Relaxed structures from a DFT study of As on O's site in SrTiO3 (Pm-3m)

They can include metastable forms and reference structures, such as a clean host or a free molecule. Learned potentials proposed many of the starting structures, and made any amorphous part.

A periodic cell (AsO35Sr12Ti12, charge +3), relaxed in HSE06:
60
Lattice="3.9067 7.8133 3.9067 3.9067 3.9067 -7.8133 -3.9067 7.8133 -3.9067" pbc="T T T"
O 0.01 9.834 -9.671
O 2.023 9.763 -7.791
O 1.836 13.716 -7.833
Sr 0.097 11.46 -7.374
Ti 1.493 6.119 -6.159
O 3.879 13.704 -6.088
O 2.159 4.108 -6.035
O 5.781 7.762 -5.894
O 1.828 7.857 -5.893
O 5.812 11.705 -5.859
Ti -1.986 9.741 -5.755
O -0.037 9.73 -5.75
O 3.897 9.713 -5.793
Ti 5.85 9.745 -5.817
Ti 2.025 9.758 -5.825
O 2.002 11.722 -5.823
Ti 1.984 13.657 -5.848
O 1.954 15.705 -5.835
O 0.05 13.652 -5.715
As 3.485 5.253 -5.503
O -0.145 5.765 -5.518
O 2.423 5.776 -4.139
Sr 3.896 11.686 -4.005
O 5.488 13.811 -4.017
Sr 3.814 15.798 -4.027
O 1.921 2.036 -3.908
Sr 0.002 7.856 -3.859
O 1.972 9.77 -3.901
O 5.944 9.758 -3.93
Sr 0.018 11.714 -3.874
O 2.13 13.692 -3.906
Sr 0.038 3.882 -3.834
Sr 3.988 7.906 -3.787
O -2.04 9.702 -3.829
O 0.087 5.831 -2.153
O -0.043 13.657 -2.085
Ti -1.924 5.925 -2.01
O 2.04 7.805 -2.026
Ti 2.084 9.81 -1.976
O 3.975 9.927 -2.029
O 1.885 11.719 -1.98
Ti 1.898 13.652 -1.98
O 1.908 15.626 -2.003
O -0.046 1.944 -1.862
O 1.972 3.894 -1.904
O -1.742 7.795 -1.941
Ti -1.721 9.75 -1.894
O 0.049 9.789 -1.904
Ti 5.937 9.753 -1.906
Ti 2.001 5.866 -1.845
Sr 0.002 15.507 -0.234
Sr 0.001 3.951 -0.073
O 1.846 5.88 -0.034
Sr 0.039 7.783 0.011
Sr 3.925 7.824 0.011
O 2.068 9.743 -0.048
Sr 0.038 11.754 0.009
O 1.749 13.718 0.005
Ti 1.928 9.813 1.841
O 1.965 11.733 1.873

A periodic cell (AsO35Sr12Ti12, charge +2, net moment 1 μB), relaxed in HSE06:
60
Lattice="3.9067 7.8133 3.9067 3.9067 3.9067 -7.8133 -3.9067 7.8133 -3.9067" pbc="T T T"
O 1.301 12.175 -9.737
O 1.987 9.821 -7.824
Sr 3.927 11.666 -7.766
O 2.206 13.791 -7.813
Sr -0.086 11.485 -7.652
Sr 3.962 15.693 -7.696
O 0.046 13.537 -6.004
Ti 1.957 13.674 -5.987
Ti 1.637 5.776 -5.913
O 1.955 7.727 -5.867
O 3.983 9.579 -5.87
Ti 1.934 9.7 -5.87
O 0.073 9.766 -5.886
O 2.092 11.7 -5.877
As 4.059 5.767 -5.754
O -1.881 7.835 -5.831
Ti -2.025 9.725 -5.832
O 5.748 11.718 -5.842
Ti 5.804 13.599 -5.848
O 3.95 13.786 -5.817
O 1.872 15.625 -5.807
O 3.887 17.502 -5.778
Sr 0.069 11.812 -4.106
Sr 0.008 7.783 -3.985
Sr 3.841 11.68 -3.964
O 1.792 5.84 -3.908
O 5.891 9.729 -3.891
O 2.002 9.771 -3.909
O -1.694 9.857 -3.89
O 5.755 13.642 -3.879
O 1.923 13.652 -3.891
Sr 3.808 15.607 -3.909
O -2.04 5.949 -3.832
Sr 3.935 7.968 -3.777
Ti 1.955 5.91 -2.052
O 1.877 3.914 -1.953
Ti -1.955 5.743 -1.958
O 2.21 7.762 -1.952
O 3.903 9.832 -1.951
Ti 5.88 9.769 -1.957
Ti -1.47 10 -2.04
O 5.785 11.686 -1.95
O -1.449 11.796 -1.979
Ti 1.821 13.659 -2.018
O -0.001 13.896 -1.986
O -1.847 3.944 -1.945
O -0.06 6.079 -1.933
O 0.178 9.299 -1.912
Ti 2.03 9.782 -1.942
O 1.764 11.693 -1.904
O 3.758 13.579 -1.918
O 0.013 1.887 -1.797
Sr 0.011 4.018 -0.133
O 1.969 5.858 -0.007
Sr 3.921 7.816 -0.036
O 2.024 9.758 0.046
O 5.811 9.764 0.044
Sr 3.905 11.664 0.023
Ti 1.941 5.854 1.881
Sr 3.811 7.672 3.792

A periodic cell (AsO35Sr12Ti12, charge +1), relaxed in HSE06:
60
Lattice="3.9067 7.8133 3.9067 3.9067 3.9067 -7.8133 -3.9067 7.8133 -3.9067" pbc="T T T"
Ti 1.945 9.671 -9.764
O 1.34 12.137 -9.747
O 1.982 9.807 -7.819
Sr 3.919 11.679 -7.753
O 2.235 13.794 -7.79
Sr -0.06 11.534 -7.683
Sr 3.963 15.692 -7.711
O 0.026 13.546 -6.02
Ti 1.964 13.676 -5.996
Ti 1.676 5.773 -5.896
O 1.967 7.726 -5.86
O 3.984 9.592 -5.865
Ti 1.938 9.709 -5.86
O 0.081 9.762 -5.924
O 2.088 11.709 -5.873
O 3.937 13.806 -5.854
As 4.028 5.791 -5.785
O -1.889 7.847 -5.842
Ti -2.01 9.735 -5.824
O 5.749 11.726 -5.841
Ti 5.793 13.611 -5.8
O 1.847 15.637 -5.801
O 3.875 17.503 -5.777
Sr 0.067 11.821 -4.099
Sr -0.008 7.786 -3.975
O 1.676 5.831 -3.868
O 5.894 9.73 -3.891
O 1.978 9.769 -3.92
O -1.608 9.855 -3.928
Sr 3.837 11.671 -3.949
O 1.924 13.657 -3.892
O 5.633 13.661 -3.925
Sr 3.806 15.61 -3.908
O -2.033 5.943 -3.84
Sr 3.937 7.927 -3.798
Ti 1.94 5.9 -2.053
O -1.84 3.956 -1.956
O 2.21 7.772 -1.961
Ti 5.869 9.759 -1.953
O 3.899 9.853 -1.973
Ti -1.514 9.974 -2.049
O 5.787 11.699 -1.958
O -1.489 11.784 -1.986
Ti 1.837 13.652 -2.016
O -0.001 13.892 -1.98
O 1.863 3.928 -1.939
O -0.086 6.116 -1.901
O 0.168 9.315 -1.898
Ti 2.018 9.752 -1.914
O 1.76 11.702 -1.916
O 3.758 13.59 -1.932
O 0.016 1.892 -1.767
Sr 0.003 3.999 -0.116
O 1.964 5.87 0.001
Sr 3.916 7.816 -0.022
O 2.034 9.763 0.026
O 5.796 9.788 0.037
Sr 3.893 11.654 0.021
Ti 1.947 5.857 1.887
Sr 3.839 7.696 3.819

A periodic cell (AsO35Sr12Ti12, net moment 1 μB), relaxed in HSE06:
60
Lattice="3.9067 7.8133 3.9067 3.9067 3.9067 -7.8133 -3.9067 7.8133 -3.9067" pbc="T T T"
O 1.926 7.798 -9.715
O -0.046 9.903 -9.612
O 2.043 9.778 -7.796
O 1.904 13.727 -7.796
Sr 0.025 11.666 -7.744
Ti 1.583 5.775 -5.965
As 3.897 5.915 -6.002
O -0.008 9.877 -5.984
Ti 1.992 13.652 -5.962
O 3.922 13.684 -6.035
O 1.658 7.846 -5.871
Ti 1.881 9.659 -5.914
Ti -1.98 9.763 -5.872
O 2.016 11.739 -5.856
O -1.94 7.856 -5.822
O 3.929 9.593 -5.778
O 5.812 11.7 -5.816
O 0.029 13.653 -5.775
O 1.976 15.644 -5.806
O -0.181 5.877 -5.501
Sr 3.858 11.616 -4.038
Sr 0.049 11.78 -4.028
Sr 3.85 15.688 -3.987
O 2.023 5.842 -3.898
Sr 0.016 7.796 -3.911
O 5.954 9.738 -3.879
O -1.601 9.786 -3.856
O 1.863 9.769 -3.884
O 5.473 13.643 -3.873
O 2.112 13.673 -3.869
Sr 3.946 7.88 -3.808
O 0.005 5.811 -2.07
Ti 1.981 5.87 -2.062
O 0.02 13.797 -2.077
Ti -1.94 5.964 -2.011
O 3.897 9.687 -2.038
Ti -1.595 9.843 -2.014
Ti 2.032 9.778 -1.987
Ti 5.866 9.789 -1.975
O 5.551 11.684 -1.956
Ti 1.884 13.665 -2.028
O 1.939 3.914 -1.912
O -1.737 7.785 -1.925
O 2.001 7.776 -1.949
O 1.928 11.711 -1.933
O -1.58 11.756 -1.946
O 0.003 1.958 -1.657
O 0.187 9.669 -1.612
Sr -0.021 4.096 -0.196
Sr -0.047 15.481 -0.157
Sr 3.913 7.799 -0.052
O 1.866 5.865 0.018
Sr 0.039 7.761 0.008
Sr 0.044 11.745 0.041
Sr 3.87 11.704 0.034
O 2.205 9.755 0.074
O 5.712 9.782 0.054
O 1.723 13.664 0.064
Ti 1.937 5.819 1.88
Ti 1.937 9.78 1.914

A periodic cell (AsO35Sr12Ti12, charge -1), relaxed in HSE06:
60
Lattice="3.9067 7.8133 3.9067 3.9067 3.9067 -7.8133 -3.9067 7.8133 -3.9067" pbc="T T T"
O 1.942 7.798 -9.739
O -0.047 9.875 -9.617
O 2.05 9.771 -7.803
Sr 0.022 11.716 -7.771
O 2.007 13.727 -7.774
Sr 3.944 15.644 -7.77
O 0.005 9.898 -6.052
Ti 1.646 5.809 -5.958
As 3.906 5.946 -6.019
Ti 2.005 13.658 -5.952
O 3.932 13.703 -6.028
O 1.644 7.846 -5.872
Ti 1.884 9.679 -5.889
O 2.043 11.729 -5.857
Ti 5.837 13.685 -5.85
O -1.915 7.856 -5.848
O 3.935 9.573 -5.783
Ti -1.95 9.769 -5.814
O 5.798 11.71 -5.818
O 0.024 13.626 -5.822
O 1.953 15.633 -5.803
O -0.175 5.836 -5.552
Sr 3.854 11.617 -4
Sr 0.063 11.785 -4.013
Sr 3.841 15.698 -3.965
Sr -0.022 3.904 -3.863
Sr 0.026 7.767 -3.889
O 5.959 9.717 -3.897
O -1.506 9.773 -3.921
O 1.852 9.771 -3.908
O 2.094 13.662 -3.872
O 5.437 13.658 -3.909
O 1.901 5.823 -3.846
Sr 3.938 7.852 -3.802
O 3.895 9.726 -2.071
O 0.021 13.812 -2.083
O -0.019 5.846 -2.027
Ti 1.966 5.865 -2.035
Ti -1.951 5.957 -1.983
O 2.028 7.779 -1.952
Ti -1.661 9.831 -2.017
O 5.606 11.683 -1.984
O -1.572 11.751 -1.975
Ti 1.896 13.668 -2.007
O 1.917 3.906 -1.903
O -1.789 7.786 -1.934
Ti 2.011 9.769 -1.942
Ti 5.847 9.797 -1.931
O 1.891 11.709 -1.939
O 0.007 1.938 -1.667
O 0.176 9.632 -1.671
Sr -0.023 4.09 -0.185
Sr -0.05 15.489 -0.124
O 1.872 5.875 0.024
Sr 0.024 7.774 0.02
Sr 3.913 7.806 -0.03
O 2.196 9.751 0.045
O 5.695 9.791 0.025
O 1.741 13.669 0.054
Ti 1.945 5.814 1.914

A periodic cell (AsO35Sr12Ti12, charge +5), relaxed in DD-RSH-CAM:
60
Lattice="3.9067 7.8133 3.9067 3.9067 3.9067 -7.8133 -3.9067 7.8133 -3.9067" pbc="T T T"
Ti 1.899 9.688 -9.746
O 1.407 11.938 -9.714
O -1.85 9.841 -7.808
O 1.848 9.797 -7.789
Sr 3.927 11.673 -7.759
O 2.197 13.72 -7.763
Sr -0.016 11.64 -7.562
O 2.614 5.853 -7.465
As 3.945 5.335 -6.27
Ti -2.048 9.753 -6.011
O -1.9 7.841 -5.864
O 3.908 9.683 -5.913
Ti 5.758 9.746 -5.924
O 5.812 11.715 -5.855
O 0.02 13.634 -5.929
O 3.913 17.392 -5.917
O 2.616 4.143 -5.84
O 1.778 7.831 -5.809
Ti 1.871 9.794 -5.838
O 2.023 11.731 -5.843
Ti 1.965 13.644 -5.795
O 1.887 15.665 -5.846
Ti 1.649 6.028 -5.702
O -0.039 9.863 -5.663
O 3.997 13.741 -5.648
Sr 3.903 11.673 -3.995
Sr -0.004 11.806 -3.953
O -1.944 5.88 -3.927
O 1.795 5.881 -3.887
Sr -0.14 7.843 -3.889
Sr 3.926 7.854 -3.853
O 2.101 9.781 -3.898
O 5.839 9.803 -3.896
O 1.908 13.682 -3.93
Sr 3.832 15.664 -3.921
O -2.564 9.71 -3.585
O 0.067 9.648 -2.12
O 3.875 13.508 -2.107
O 0.004 13.639 -2.05
Ti 5.94 9.667 -2.026
Ti 2.097 9.773 -2.039
Ti 1.88 13.578 -1.999
O -1.845 3.927 -1.922
O 1.845 3.934 -1.897
Ti 1.926 5.908 -1.938
O -0.074 6.083 -1.896
O 2.109 7.847 -1.944
O 3.979 9.945 -1.889
O -1.858 11.723 -1.909
O 1.89 11.709 -1.947
Ti -1.612 9.929 -1.753
Sr -0.018 15.303 -0.447
Sr -0.016 4.075 -0.123
Sr 3.907 7.772 -0.076
O 1.945 5.883 -0.008
O 1.846 9.786 0.017
Sr 3.854 11.72 0.05
Sr 0.101 11.754 0.059
Ti 1.957 9.728 1.8
O 3.899 9.691 1.78

A periodic cell (AsO35Sr12Ti12, charge +4, net moment 1 μB), relaxed in DD-RSH-CAM:
60
Lattice="3.9067 7.8133 3.9067 3.9067 3.9067 -7.8133 -3.9067 7.8133 -3.9067" pbc="T T T"
O 1.908 11.748 -9.72
O -1.876 9.819 -7.847
O 1.868 9.753 -7.776
O 2.013 13.711 -7.826
Sr 0.008 11.598 -7.588
O 2.489 5.948 -7.474
As 3.66 5.36 -6.312
O 5.774 7.764 -5.86
O 3.88 9.716 -5.9
Ti 5.768 9.733 -5.866
Ti 1.903 9.809 -5.868
O 1.996 11.738 -5.875
O 3.922 17.51 -5.934
O 2.455 4.206 -5.766
O 1.734 7.872 -5.762
Ti -1.994 9.732 -5.813
O -0.014 9.863 -5.77
O 5.834 11.71 -5.818
Ti 1.975 13.63 -5.825
O 1.924 15.655 -5.849
O 3.942 13.701 -5.718
Ti 1.511 6.116 -5.61
Sr 3.899 11.661 -4.003
O 1.836 13.658 -3.958
O 1.678 5.945 -3.853
O -2.001 9.768 -3.888
O 2.047 9.807 -3.885
O 5.835 9.785 -3.912
Sr -0.035 11.744 -3.935
Sr 3.853 15.698 -3.943
Sr -0.026 3.871 -3.802
Sr -0.131 7.921 -3.793
Sr 3.963 7.865 -3.831
O 3.802 13.521 -2.199
O 3.89 5.842 -2.053
O 1.886 3.954 -1.954
Ti -1.948 5.911 -1.955
O 0.07 9.756 -1.982
Ti 2.1 9.773 -2.032
O -0.034 13.568 -2.012
Ti 1.872 13.553 -2.021
O 1.978 15.615 -1.99
O -1.893 3.875 -1.911
Ti 1.969 5.887 -1.897
O -0.04 5.959 -1.864
O 2.064 7.869 -1.929
Ti 5.941 9.652 -1.926
Ti -1.679 9.822 -1.868
O 3.983 9.927 -1.926
O 1.91 11.706 -1.942
Sr 0.052 15.254 -0.409
Sr 0.02 4.103 -0.148
O 1.956 5.882 0
Sr 0.033 7.792 0.02
Sr 3.921 7.789 -0.023
O 1.933 9.784 0.031
Sr 0.077 11.719 0.048
O 1.991 13.665 -0.034
Ti 1.979 9.775 1.812
O 3.916 9.709 1.886

A periodic cell (AsO35Sr12Ti12, charge +3), relaxed in DD-RSH-CAM:
60
Lattice="3.9067 7.8133 3.9067 3.9067 3.9067 -7.8133 -3.9067 7.8133 -3.9067" pbc="T T T"
O 0.012 9.832 -9.688
O 2.011 9.776 -7.792
O 1.862 13.709 -7.835
Sr 0.096 11.458 -7.343
Ti 1.501 6.13 -6.165
O 3.878 13.702 -6.063
O 2.145 4.104 -6.037
O 5.789 7.762 -5.887
O 1.831 7.865 -5.906
O 5.821 11.705 -5.861
Ti -1.988 9.738 -5.755
O 3.897 9.715 -5.807
Ti 5.847 9.745 -5.817
Ti 2.028 9.756 -5.818
O 2 11.719 -5.816
Ti 1.988 13.654 -5.849
O 1.955 15.702 -5.84
O -0.04 9.725 -5.737
O 0.047 13.649 -5.748
O -0.148 5.782 -5.56
As 3.469 5.228 -5.488
O 2.394 5.782 -4.154
Sr 3.896 11.689 -4.003
O 5.511 13.817 -4.018
Sr 3.813 15.796 -4.031
O 1.935 2.034 -3.918
Sr 0 7.854 -3.857
O 1.989 9.762 -3.896
O 5.929 9.76 -3.932
Sr 0.023 11.718 -3.866
O 2.095 13.696 -3.91
Sr 0.032 3.895 -3.841
Sr 3.987 7.9 -3.783
O -2.044 9.708 -3.835
O 0.088 5.829 -2.13
O -0.045 13.654 -2.06
Ti -1.93 5.924 -2.006
O -1.743 7.796 -1.952
O 2.038 7.804 -2.017
Ti 2.082 9.81 -1.969
O 3.975 9.91 -2.013
O 1.895 11.717 -1.98
Ti 1.896 13.651 -1.982
O 1.895 15.629 -1.997
O -0.046 1.951 -1.872
O 1.97 3.895 -1.903
Ti 5.93 9.748 -1.913
Ti -1.711 9.752 -1.899
O 0.058 9.788 -1.923
Ti 2.002 5.869 -1.836
Sr 0.001 15.503 -0.237
Sr 0.004 3.958 -0.078
O 1.863 5.875 -0.029
Sr 0.037 7.788 0.015
Sr 3.924 7.822 0.013
O 2.055 9.745 -0.042
Sr 0.045 11.751 0.012
O 1.775 13.718 0.001
Ti 1.926 9.816 1.846
O 1.967 11.735 1.874

A periodic cell (AsO35Sr12Ti12, charge +2, net moment 1 μB), relaxed in DD-RSH-CAM:
60
Lattice="3.9067 7.8133 3.9067 3.9067 3.9067 -7.8133 -3.9067 7.8133 -3.9067" pbc="T T T"
Ti 1.95 9.627 -9.769
O -0.018 9.709 -9.688
O 1.293 12.211 -9.739
O 1.981 9.808 -7.825
Sr 3.934 11.67 -7.769
O 2.205 13.795 -7.811
Sr 3.958 15.692 -7.701
Sr -0.075 11.48 -7.646
O 0.045 13.555 -6.01
Ti 1.967 13.68 -5.989
Ti 1.624 5.777 -5.912
O 1.935 7.731 -5.873
O 3.984 9.59 -5.875
Ti 1.943 9.698 -5.865
O 0.077 9.759 -5.882
O 2.07 11.703 -5.886
As 4.04 5.767 -5.754
O -1.89 7.837 -5.819
Ti -2.018 9.726 -5.826
O 5.77 11.718 -5.846
Ti 5.808 13.592 -5.845
O 3.949 13.76 -5.825
O 1.888 15.624 -5.815
Sr 0.073 11.819 -4.108
Sr 0.012 7.785 -3.971
Sr 3.839 11.677 -3.978
O 1.918 1.946 -3.856
O 1.776 5.841 -3.903
O 5.886 9.741 -3.885
O 2.014 9.764 -3.912
O -1.689 9.867 -3.893
O 5.74 13.624 -3.882
O 1.921 13.657 -3.889
Sr 3.799 15.602 -3.917
O -2.034 5.93 -3.828
Sr 3.938 7.974 -3.773
Ti 1.964 5.902 -2.053
O 1.888 3.914 -1.958
O 2.175 7.763 -1.961
Ti 5.875 9.77 -1.951
Ti -1.474 10.011 -2.039
O -1.468 11.804 -1.98
Ti 1.823 13.656 -2.019
O 0 13.879 -1.982
O -1.858 3.932 -1.938
O -0.063 6.051 -1.924
O 0.184 9.347 -1.915
Ti 2.036 9.779 -1.934
O 3.908 9.805 -1.947
O 1.797 11.693 -1.913
O 5.753 11.681 -1.943
O 3.75 13.602 -1.921
O 0.015 1.903 -1.792
Sr 0.03 4.028 -0.131
O 1.971 5.862 -0.006
Sr 3.925 7.81 -0.042
O 2.029 9.757 0.046
Sr 3.915 11.651 0.023
Ti 1.949 5.862 1.881
Sr 3.824 7.656 3.785

A periodic cell (AsO35Sr12Ti12, charge +1), relaxed in DD-RSH-CAM:
60
Lattice="3.9067 7.8133 3.9067 3.9067 3.9067 -7.8133 -3.9067 7.8133 -3.9067" pbc="T T T"
Ti 1.948 9.65 -9.761
O 1.342 12.169 -9.755
O 1.975 9.8 -7.822
Sr 3.924 11.682 -7.765
O 2.241 13.796 -7.786
Sr -0.046 11.527 -7.682
Sr 3.961 15.688 -7.718
O 0.027 13.559 -6.014
Ti 1.976 13.677 -5.997
Ti 1.657 5.772 -5.894
O 1.952 7.721 -5.863
O 3.976 9.608 -5.869
Ti 1.935 9.698 -5.86
O 0.076 9.761 -5.923
O 2.072 11.706 -5.882
O 3.935 13.782 -5.854
As 4.019 5.787 -5.791
O -1.903 7.846 -5.833
Ti -2.004 9.733 -5.823
O 5.764 11.727 -5.848
Ti 5.791 13.604 -5.798
O 1.875 15.635 -5.805
O 3.882 17.512 -5.785
Sr 0.074 11.819 -4.1
Sr -0.001 7.788 -3.967
Sr 3.834 11.669 -3.952
O 1.903 1.966 -3.869
O 1.669 5.833 -3.864
O 5.891 9.74 -3.889
O 1.994 9.765 -3.925
O -1.608 9.863 -3.933
O 5.625 13.644 -3.924
O 1.917 13.664 -3.89
Sr 3.804 15.605 -3.901
O -2.037 5.931 -3.832
Sr 3.939 7.941 -3.781
Ti 1.944 5.896 -2.054
Ti -1.521 9.993 -2.051
O 2.183 7.774 -1.96
O 3.907 9.826 -1.957
Ti 5.869 9.766 -1.954
O 5.754 11.694 -1.95
O -1.501 11.797 -1.987
Ti 1.841 13.649 -2.012
O -0.001 13.876 -1.979
O -1.86 3.944 -1.945
O 1.876 3.925 -1.947
O -0.089 6.094 -1.895
O 0.17 9.368 -1.905
Ti 2.026 9.751 -1.914
O 1.786 11.7 -1.919
O 3.75 13.608 -1.933
O 0.014 1.906 -1.773
Sr 0.016 4.01 -0.117
O 1.97 5.874 0
Sr 3.919 7.811 -0.027
O 2.033 9.759 0.028
Sr 3.897 11.653 0.024
Ti 1.951 5.862 1.887
Sr 3.844 7.687 3.812

A periodic cell (AsO35Sr12Ti12, net moment 1 μB), relaxed in DD-RSH-CAM:
60
Lattice="3.9067 7.8133 3.9067 3.9067 3.9067 -7.8133 -3.9067 7.8133 -3.9067" pbc="T T T"
O 1.927 7.799 -9.723
O -0.044 9.901 -9.632
O 2.025 9.775 -7.797
O 1.954 13.722 -7.796
Sr 3.95 15.652 -7.761
Sr 0.028 11.657 -7.73
Ti 1.579 5.784 -5.963
As 3.898 5.912 -5.984
O -0.009 9.875 -5.967
Ti 1.996 13.658 -5.954
O 3.922 13.684 -6.005
O 1.646 7.849 -5.876
Ti 1.887 9.66 -5.903
Ti -1.97 9.764 -5.857
O 2.011 11.738 -5.858
O -1.952 7.857 -5.832
O 3.928 9.601 -5.796
O 5.818 11.705 -5.825
O 0.028 13.649 -5.812
O 1.975 15.643 -5.816
O -0.189 5.876 -5.551
Sr 3.859 11.622 -4.04
Sr 0.05 11.78 -4.026
Sr 3.847 15.691 -3.985
O 1.973 5.841 -3.891
Sr 0.015 7.786 -3.91
O 5.935 9.743 -3.885
O -1.614 9.781 -3.859
O 1.893 9.765 -3.89
O 5.49 13.644 -3.875
O 2.069 13.674 -3.875
Sr 3.951 7.888 -3.796
Ti 1.979 5.871 -2.054
O 0.013 13.79 -2.058
O 0.004 5.81 -2.045
Ti -1.942 5.963 -2.001
O 3.902 9.688 -2.021
Ti -1.59 9.835 -2.004
Ti 2.037 9.777 -1.975
Ti 5.858 9.802 -1.961
O 5.546 11.684 -1.961
Ti 1.878 13.663 -2.021
O 1.939 3.911 -1.917
O -1.723 7.781 -1.924
O 2.008 7.777 -1.95
O 1.928 11.71 -1.94
O -1.582 11.754 -1.948
O 0.001 1.96 -1.688
O 0.194 9.67 -1.664
Sr -0.02 4.098 -0.195
Sr -0.049 15.477 -0.157
O 1.884 5.862 0.017
Sr 0.042 7.768 0.015
Sr 3.912 7.802 -0.042
O 5.736 9.784 0.046
Sr 3.872 11.707 0.041
O 2.177 9.759 0.066
O 1.746 13.669 0.06
Ti 1.945 5.809 1.889
Ti 1.936 9.778 1.924

A periodic cell (AsO35Sr12Ti12, charge -1), relaxed in DD-RSH-CAM:
60
Lattice="3.9067 7.8133 3.9067 3.9067 3.9067 -7.8133 -3.9067 7.8133 -3.9067" pbc="T T T"
O 1.938 7.798 -9.735
O -0.041 9.881 -9.638
O 2.029 9.774 -7.804
Sr 0.021 11.696 -7.754
O 2.051 13.719 -7.772
Sr 3.946 15.643 -7.767
Ti 1.639 5.807 -5.96
As 3.899 5.926 -5.986
O 0.002 9.886 -6.024
Ti 2.01 13.662 -5.953
O 3.931 13.697 -5.994
O 1.642 7.849 -5.875
Ti 1.884 9.676 -5.887
O 2.03 11.73 -5.859
O 0.024 13.629 -5.858
O -1.934 7.856 -5.848
O 3.931 9.594 -5.8
Ti -1.948 9.769 -5.813
O 5.81 11.709 -5.825
Ti 5.832 13.684 -5.845
O 1.96 15.636 -5.811
O -0.182 5.854 -5.598
Sr 3.856 11.625 -4.003
Sr 0.062 11.781 -4.011
Sr 3.841 15.694 -3.963
Sr -0.029 3.903 -3.862
Sr 0.022 7.769 -3.893
O 5.938 9.729 -3.899
O -1.525 9.773 -3.922
O 1.886 9.765 -3.909
O 2.057 13.667 -3.879
O 5.453 13.654 -3.912
O 1.851 5.824 -3.844
Sr 3.943 7.866 -3.796
O 0.013 13.801 -2.058
O -0.017 5.834 -2
Ti 1.962 5.866 -2.038
Ti -1.944 5.959 -1.98
O 3.901 9.713 -2.037
Ti -1.651 9.832 -2.016
O 5.584 11.683 -1.978
O -1.577 11.751 -1.968
Ti 1.891 13.665 -2.009
O 1.925 3.905 -1.908
O -1.764 7.782 -1.934
O 2.025 7.778 -1.949
Ti 2.017 9.768 -1.938
Ti 5.847 9.805 -1.934
O 1.905 11.708 -1.941
O 0.004 1.948 -1.694
O 0.183 9.642 -1.713
Sr -0.023 4.086 -0.176
Sr -0.047 15.491 -0.129
O 1.895 5.868 0.02
Sr 0.032 7.779 0.018
Sr 3.914 7.81 -0.021
O 2.165 9.755 0.046
O 5.726 9.792 0.022
O 1.766 13.669 0.051
Ti 1.949 5.81 1.908

A periodic cell (AsO35Sr12Ti12, charge +5), relaxed in r2SCAN:
60
Lattice="3.9067 7.8133 3.9067 3.9067 3.9067 -7.8133 -3.9067 7.8133 -3.9067" pbc="T T T"
Ti 1.904 9.742 -9.75
O 1.415 11.908 -9.751
O 1.839 9.825 -7.787
O -1.83 9.851 -7.791
O 2.183 13.698 -7.774
Sr 3.944 11.7 -7.75
O 2.579 5.831 -7.56
Sr -0.02 11.653 -7.568
As 3.941 5.341 -6.32
O 2.596 4.106 -5.877
O -1.885 7.816 -5.854
O 3.889 9.676 -5.921
Ti -2.037 9.752 -5.943
Ti 5.762 9.75 -5.916
O 0.015 13.627 -5.939
O 3.918 17.399 -5.928
O 1.791 7.82 -5.843
Ti 1.888 9.805 -5.83
O 2.029 11.738 -5.833
O 5.785 11.715 -5.837
Ti 1.968 13.668 -5.793
O 1.868 15.672 -5.843
Ti 1.652 6.002 -5.731
O -0.042 9.858 -5.631
O 3.98 13.763 -5.627
Sr 3.903 11.677 -3.986
O -1.928 5.879 -3.923
O 1.812 5.854 -3.903
Sr -0.105 7.834 -3.901
Sr 3.938 7.845 -3.866
O 2.122 9.772 -3.892
O 5.816 9.792 -3.901
Sr -0.003 11.801 -3.936
O 1.883 13.691 -3.918
Sr 3.835 15.681 -3.918
Sr -0.05 3.904 -3.841
O -2.533 9.695 -3.667
O 0.082 9.621 -2.139
O 3.863 13.472 -2.127
Ti 5.935 9.714 -1.999
Ti 2.101 9.777 -2.006
O -0.022 13.619 -2.047
Ti 1.881 13.585 -1.998
O -1.832 3.934 -1.902
O 1.837 3.935 -1.875
Ti 1.94 5.908 -1.935
O -0.061 6.109 -1.898
O 2.137 7.851 -1.945
O 3.994 9.991 -1.861
O -1.89 11.706 -1.934
O 1.861 11.702 -1.937
Ti -1.614 9.906 -1.777
Sr -0.029 15.278 -0.44
Sr -0.027 4.1 -0.099
Sr 3.912 7.792 -0.063
O 1.951 5.897 -0.008
O 1.836 9.786 0.028
Sr 0.087 11.735 0.073
O 3.901 9.67 1.774
Ti 1.963 9.751 1.862
